Relaxed structures: Ni

Films of Ni with (111) faces were cut to different thicknesses. Each has the bulk's composition, and bare surfaces. The in-plane lattice was held at the bulk's, and all atoms relaxed.

The (111) surface of Ni (Fm-3m), 14.0 Å film, spin-polarized, relaxed in PBEsol (VASP):
7
Lattice="2.4475 0 0 -1.2238 2.1196 0 0 0 24.9939" pbc="T T F"
Ni 1.224 0.707 6.527
Ni 0 1.413 8.499
Ni 0 0 10.496
Ni 1.224 0.707 12.497
Ni 0 1.413 14.498
Ni 0 0 16.495
Ni 1.224 0.707 18.467

The (111) surface of Ni (Fm-3m), 18.0 Å film, spin-polarized, relaxed in PBEsol (VASP):
9
Lattice="2.4475 0 0 -1.2238 2.1196 0 0 0 28.9919" pbc="T T F"
Ni 1.224 0.707 6.528
Ni 0 1.413 8.499
Ni 0 0 10.496
Ni 1.224 0.707 12.496
Ni 0 1.413 14.496
Ni 0 0 16.496
Ni 1.224 0.707 18.496
Ni 0 1.413 20.492
Ni 0 0 22.464
